Relaxed structures: Ge2Si3

One point defect at a time was put into Ge2Si3: Ge vacancy (next to 2 Ge and 2 Si); Ge interstitial. The perfect cell has 50 atoms. Its lattice was held, and the atoms relaxed.

Ge2Si3 (I-4m2), relaxed in r2SCAN:
{"group": "I-4m2", "cell": {"a": 3.91, "c": 27.621}, "sites": [["Ge", "2a", 0, 0, 0], ["Ge", "2d", 0, 0.5, 0.75], ["Ge", "4e", 0, 0, 0.1977], ["Si", "4e", 0, 0, 0.4011], ["Si", "4f", 0, 0.5, 0.1474], ["Si", "4f", 0, 0.5, 0.5504]]}

Ge2Si3 (I-4m2), relaxed in PBEsol:
{"group": "I-4m2", "cell": {"a": 3.906, "c": 27.575}, "sites": [["Ge", "2a", 0, 0, 0], ["Ge", "2d", 0, 0.5, 0.75], ["Ge", "4e", 0, 0, 0.1975], ["Si", "4e", 0, 0, 0.4012], ["Si", "4f", 0, 0.5, 0.1473], ["Si", "4f", 0, 0.5, 0.5504]]}

A neutral Ge vacancy (next to 2 Ge and 2 Si) in Ge2Si3 (I-4m2), 50-atom cell, relaxed in r2SCAN:
49
Lattice="-3.9101 -7.8202 0 7.8202 -3.9101 0 -1.955 5.8651 13.8104" pbc="T T T"
Ge 3.904 -11.699 0.011
Ge 0.006 -7.852 0.011
Ge 3.899 -7.82 0
Ge 3.921 -3.91 0
Si -1.955 -7.82 1.387
Si 1.956 -7.829 1.41
Si -1.942 -3.912 1.373
Si 1.942 -3.908 1.373
Si 5.864 -3.902 1.41
Si -1.918 -5.866 2.716
Si 1.956 -5.851 2.731
Si 5.864 -5.879 2.731
Si 1.918 -1.954 2.716
Si 1.955 -9.775 2.758
Si -3.861 -5.866 4.047
Si 3.861 -1.954 4.047
Si 0.02 -5.861 4.093
Si 3.91 -5.865 4.072
Si -0.02 -1.959 4.093
Ge 0.01 -7.845 5.466
Ge 3.893 -7.835 5.453
Ge 0 -3.91 5.499
Ge 3.927 -3.896 5.453
Ge -0.01 0.024 5.466
Ge 1.956 -8.262 6.915
Ge 1.985 -4.01 6.92
Ge -1.985 -3.811 6.92
Ge 1.955 0 6.917
Ge -1.956 0.442 6.915
Ge 1.925 -6.091 8.322
Ge -1.925 -1.729 8.322
Ge 2.15 -1.995 8.379
Ge 1.76 1.995 8.379
Si -0.075 -5.896 9.717
Si -3.91 -1.955 9.724
Si 0.075 -1.924 9.717
Si 4.232 -1.964 9.765
Si -0.322 1.964 9.765
Si 0 -3.91 11.031
Si -3.896 -0.003 11.077
Si -0.009 0.011 11.083
Si 3.92 -0.011 11.083
Si -0.014 3.913 11.077
Si -1.945 -3.927 12.397
Si 1.945 -3.893 12.397
Si -1.956 -0.045 12.431
Si 1.955 0 12.419
Si -1.955 3.956 12.431
Ge -1.955 1.955 13.775

A neutral Ge vacancy (next to 2 Ge and 2 Si) in Ge2Si3 (I-4m2), 50-atom cell, relaxed in PBEsol:
49
Lattice="-3.9062 -7.8124 0 7.8124 -3.9062 0 -1.9531 5.8593 13.7875" pbc="T T T"
Ge 3.905 -11.681 0.003
Ge 0.001 -7.85 0.003
Si -1.953 -7.812 1.39
Si 1.953 -7.822 1.405
Si -1.943 -3.911 1.367
Si 1.943 -3.901 1.367
Si 5.859 -3.896 1.405
Si -1.918 -5.86 2.72
Si 5.856 -5.876 2.725
Si 1.957 -5.842 2.725
Si 1.918 -1.953 2.72
Si 5.859 -1.953 2.757
Si -3.864 -5.862 4.054
Si 0.026 -5.858 4.091
Si 3.906 -5.859 4.074
Si -0.026 -1.955 4.091
Si 3.864 -1.95 4.054
Ge 0.037 -7.834 5.482
Ge 3.861 -7.827 5.466
Ge 0 -3.906 5.495
Ge 3.951 -3.891 5.466
Ge -0.037 0.021 5.482
Ge 1.991 -3.996 6.915
Ge -1.991 -3.816 6.915
Ge 1.953 0 6.91
Ge 5.86 -0.481 6.993
Ge -1.954 0.481 6.993
Ge 1.92 -6.073 8.311
Ge -1.92 -1.74 8.311
Ge 2.179 -1.987 8.381
Ge 1.728 1.987 8.381
Si -0.086 -5.889 9.698
Si -3.906 -1.953 9.712
Si 4.333 -1.958 9.681
Si 0.086 -1.923 9.698
Si -0.427 1.958 9.681
Si 0 -3.906 11.008
Si -3.881 0.02 11.032
Si -0.018 0.027 11.037
Si 3.925 -0.027 11.037
Si -0.025 3.886 11.032
Si -1.952 -3.929 12.358
Si 1.952 -3.883 12.358
Si -1.953 -0.047 12.399
Si 1.953 0 12.367
Si -1.953 3.953 12.399
Ge -1.953 1.953 13.743
Ge 1.938 -1.948 13.775
Ge 1.968 1.948 13.775

A neutral Ge interstitial in Ge2Si3 (I-4m2), 50-atom cell, relaxed in r2SCAN:
{"group": "I-4", "cell": {"a": 8.743, "c": 27.621}, "sites": [["Ge", "2a", 0, 0, 0], ["Ge", "2c", 0, 0.5, 0.25], ["Ge", "2d", 0, 0.5, 0.75], ["Ge", "4e", 0, 0, 0.1958], ["Ge", "8g", 0.1005, 0.2999, 0.5], ["Ge", "8g", 0.1024, 0.806, 0.7499], ["Ge", "8g", 0.1026, 0.3042, 0.3033], ["Ge", "8g", 0.1073, 0.2857, 0.6939], ["Si", "4e", 0, 0, 0.4033], ["Si", "4f", 0, 0.5, 0.0495], ["Si", "4f", 0, 0.5, 0.646], ["Si", "8g", 0.0881, 0.7934, 0.3567], ["Si", "8g", 0.0974, 0.3, 0.0973], ["Si", "8g", 0.0995, 0.8006, 0.1461], ["Si", "8g", 0.0995, 0.7987, 0.5499], ["Si", "8g", 0.1, 0.7998, 0.9498], ["Si", "8g", 0.1003, 0.2994, 0.9018]]}

A neutral Ge interstitial in Ge2Si3 (I-4m2), 50-atom cell, relaxed in PBEsol:
{"group": "I-4", "cell": {"a": 8.735, "c": 27.575}, "sites": [["Ge", "2a", 0, 0, 0], ["Ge", "2c", 0, 0.5, 0.25], ["Ge", "2d", 0, 0.5, 0.75], ["Ge", "4e", 0, 0, 0.1956], ["Ge", "8g", 0.1006, 0.2998, 0.4999], ["Ge", "8g", 0.1017, 0.8055, 0.7499], ["Ge", "8g", 0.1031, 0.3041, 0.3033], ["Ge", "8g", 0.1082, 0.2846, 0.6935], ["Si", "4e", 0, 0, 0.4035], ["Si", "4f", 0, 0.5, 0.0495], ["Si", "4f", 0, 0.5, 0.6463], ["Si", "8g", 0.0869, 0.7926, 0.3572], ["Si", "8g", 0.0971, 0.2997, 0.0971], ["Si", "8g", 0.0995, 0.7984, 0.5499], ["Si", "8g", 0.0996, 0.8007, 0.1459], ["Si", "8g", 0.0997, 0.7996, 0.9498], ["Si", "8g", 0.1002, 0.2998, 0.9017]]}
